Relaxed structures: SnHg3S4

Biaxial strain was applied to SnHg3S4 in the (001) plane. Positive strain is tensile. The atoms and the rest of the lattice relaxed, so that the only stress is the imposed one.

SnHg3S4 (P-43m), relaxed in r2SCAN+SOC:
{"group": "P-43m", "cell": {"a": 6.042}, "sites": [["Hg", "3c", 0, 0.5, 0.5], ["S", "4e", 0.2623, 0.2623, 0.2623], ["Sn", "1a", 0, 0, 0]]}

SnHg3S4 (P-43m), -1% biaxial strain in the (001) plane, relaxed in HSE06:
{"group": "P-42m", "cell": {"a": 5.999, "c": 6.152}, "sites": [["Hg", "1d", 0.5, 0.5, 0], ["Hg", "2f", 0, 0.5, 0.5], ["S", "4n", 0.2625, 0.2625, 0.2624], ["Sn", "1a", 0, 0, 0]]}

SnHg3S4 (P-43m), -1% biaxial strain in the (001) plane, relaxed in PBEsol:
{"group": "P-42m", "cell": {"a": 5.945, "c": 6.1}, "sites": [["Hg", "1d", 0.5, 0.5, 0], ["Hg", "2f", 0, 0.5, 0.5], ["S", "4n", 0.2618, 0.2618, 0.2616], ["Sn", "1a", 0, 0, 0]]}

SnHg3S4 (P-43m), -1% biaxial strain in the (001) plane, relaxed in r2SCAN:
{"group": "P-42m", "cell": {"a": 6.0, "c": 6.158}, "sites": [["Hg", "1d", 0.5, 0.5, 0], ["Hg", "2f", 0, 0.5, 0.5], ["S", "4n", 0.2615, 0.2615, 0.2614], ["Sn", "1a", 0, 0, 0]]}

SnHg3S4 (P-43m), -1% biaxial strain in the (001) plane, relaxed in r2SCAN+SOC:
{"group": "P-42m", "cell": {"a": 5.982, "c": 6.139}, "sites": [["Hg", "1d", 0.5, 0.5, 0], ["Hg", "2f", 0, 0.5, 0.5], ["S", "4n", 0.2624, 0.2624, 0.2622], ["Sn", "1a", 0, 0, 0]]}

SnHg3S4 (P-43m), +1% biaxial strain in the (001) plane, relaxed in HSE06:
{"group": "P-42m", "cell": {"a": 6.12, "c": 5.966}, "sites": [["Hg", "1d", 0.5, 0.5, 0], ["Hg", "2f", 0, 0.5, 0.5], ["S", "4n", 0.2624, 0.2624, 0.2625], ["Sn", "1a", 0, 0, 0]]}

SnHg3S4 (P-43m), +1% biaxial strain in the (001) plane, relaxed in PBEsol:
{"group": "P-42m", "cell": {"a": 6.065, "c": 5.908}, "sites": [["Hg", "1d", 0.5, 0.5, 0], ["Hg", "2f", 0, 0.5, 0.5], ["S", "4n", 0.2616, 0.2616, 0.2618], ["Sn", "1a", 0, 0, 0]]}

SnHg3S4 (P-43m), +1% biaxial strain in the (001) plane, relaxed in r2SCAN:
{"group": "P-42m", "cell": {"a": 6.121, "c": 5.961}, "sites": [["Hg", "1d", 0.5, 0.5, 0], ["Hg", "2f", 0, 0.5, 0.5], ["S", "4n", 0.2614, 0.2614, 0.2616], ["Sn", "1a", 0, 0, 0]]}

SnHg3S4 (P-43m), +1% biaxial strain in the (001) plane, relaxed in r2SCAN+SOC:
{"group": "P-42m", "cell": {"a": 6.102, "c": 5.943}, "sites": [["Hg", "1d", 0.5, 0.5, 0], ["Hg", "2f", 0, 0.5, 0.5], ["S", "4n", 0.2622, 0.2622, 0.2624], ["Sn", "1a", 0, 0, 0]]}

SnHg3S4 (P-43m), +2% biaxial strain in the (001) plane, relaxed in HSE06:
{"group": "P-42m", "cell": {"a": 6.181, "c": 5.87}, "sites": [["Hg", "1d", 0.5, 0.5, 0], ["Hg", "2f", 0, 0.5, 0.5], ["S", "4n", 0.2623, 0.2623, 0.2626], ["Sn", "1a", 0, 0, 0]]}

SnHg3S4 (P-43m), +2% biaxial strain in the (001) plane, relaxed in PBEsol:
{"group": "P-42m", "cell": {"a": 6.125, "c": 5.809}, "sites": [["Hg", "1d", 0.5, 0.5, 0], ["Hg", "2f", 0, 0.5, 0.5], ["S", "4n", 0.2615, 0.2615, 0.2619], ["Sn", "1a", 0, 0, 0]]}

SnHg3S4 (P-43m), +2% biaxial strain in the (001) plane, relaxed in r2SCAN:
{"group": "P-42m", "cell": {"a": 6.181, "c": 5.859}, "sites": [["Hg", "1d", 0.5, 0.5, 0], ["Hg", "2f", 0, 0.5, 0.5], ["S", "4n", 0.2613, 0.2613, 0.2616], ["Sn", "1a", 0, 0, 0]]}

SnHg3S4 (P-43m), +2% biaxial strain in the (001) plane, relaxed in r2SCAN+SOC:
{"group": "P-42m", "cell": {"a": 6.163, "c": 5.842}, "sites": [["Hg", "1d", 0.5, 0.5, 0], ["Hg", "2f", 0, 0.5, 0.5], ["S", "4n", 0.2621, 0.2621, 0.2625], ["Sn", "1a", 0, 0, 0]]}

SnHg3S4 (P-43m), +2% biaxial strain in the (001) plane, other dimensions held, relaxed in HSE06:
{"group": "P-42m", "cell": {"a": 6.181, "c": 6.06}, "sites": [["Hg", "1d", 0.5, 0.5, 0], ["Hg", "2f", 0, 0.5, 0.5], ["S", "4n", 0.2622, 0.2622, 0.2623], ["Sn", "1a", 0, 0, 0]]}

SnHg3S4 (P-43m), +2% biaxial strain in the (001) plane, other dimensions held, relaxed in PBEsol:
{"group": "P-42m", "cell": {"a": 6.125, "c": 6.005}, "sites": [["Hg", "1d", 0.5, 0.5, 0], ["Hg", "2f", 0, 0.5, 0.5], ["S", "4n", 0.2614, 0.2614, 0.2616], ["Sn", "1a", 0, 0, 0]]}

SnHg3S4 (P-43m), +2% biaxial strain in the (001) plane, other dimensions held, relaxed in r2SCAN:
{"group": "P-42m", "cell": {"a": 6.181, "c": 6.06}, "sites": [["Hg", "1d", 0.5, 0.5, 0], ["Hg", "2f", 0, 0.5, 0.5], ["S", "4n", 0.2612, 0.2612, 0.2613], ["Sn", "1a", 0, 0, 0]]}

SnHg3S4 (P-43m), +2% biaxial strain in the (001) plane, other dimensions held, relaxed in r2SCAN+SOC:
{"group": "P-42m", "cell": {"a": 6.163, "c": 6.042}, "sites": [["Hg", "1d", 0.5, 0.5, 0], ["Hg", "2f", 0, 0.5, 0.5], ["S", "4n", 0.2621, 0.2621, 0.2622], ["Sn", "1a", 0, 0, 0]]}
